Relaxed structures: InAlP2

A uniaxial stress strained InAlP2 along [110]. Positive strain is tensile. Indices refer to the conventional cell of the ordered crystal (P-4m2). On the cubic axes of the simpler crystal in which Al and In aren't told apart, [110] is of the type <100>. The atoms and the rest of the lattice relaxed, so that the only stress is the imposed one.

InAlP2 (P-4m2), -1% uniaxial strain along [110], relaxed in PBE (GPAW):
{"group": "C222", "cell": {"a": 5.66, "b": 5.737, "c": 5.747}, "sites": [["Al", "2a", 0, 0, 0], ["In", "2c", 0, 0.5, 0.5], ["P", "4k", 0.25, 0.25, 0.7723]]}

InAlP2 (P-4m2), -0.5% uniaxial strain along [110], relaxed in PBE (GPAW):
{"group": "C222", "cell": {"a": 5.689, "b": 5.727, "c": 5.737}, "sites": [["Al", "2a", 0, 0, 0], ["In", "2c", 0, 0.5, 0.5], ["P", "4k", 0.25, 0.25, 0.7724]]}

InAlP2 (P-4m2), +0.5% uniaxial strain along [110], relaxed in PBE (GPAW):
{"group": "C222", "cell": {"a": 5.708, "b": 5.746, "c": 5.717}, "sites": [["Al", "2a", 0, 0, 0], ["In", "2c", 0, 0.5, 0.5], ["P", "4k", 0.25, 0.25, 0.2275]]}

InAlP2 (P-4m2), +1% uniaxial strain along [110], relaxed in PBE (GPAW):
{"group": "C222", "cell": {"a": 5.699, "b": 5.775, "c": 5.707}, "sites": [["Al", "2a", 0, 0, 0], ["In", "2c", 0, 0.5, 0.5], ["P", "4k", 0.25, 0.25, 0.2275]]}

InAlP2 (P-4m2), +1% uniaxial strain along [110], other dimensions held, relaxed in PBE (GPAW):
{"group": "C222", "cell": {"a": 5.718, "b": 5.775, "c": 5.727}, "sites": [["Al", "2a", 0, 0, 0], ["In", "2c", 0, 0.5, 0.5], ["P", "4k", 0.25, 0.25, 0.2275]]}
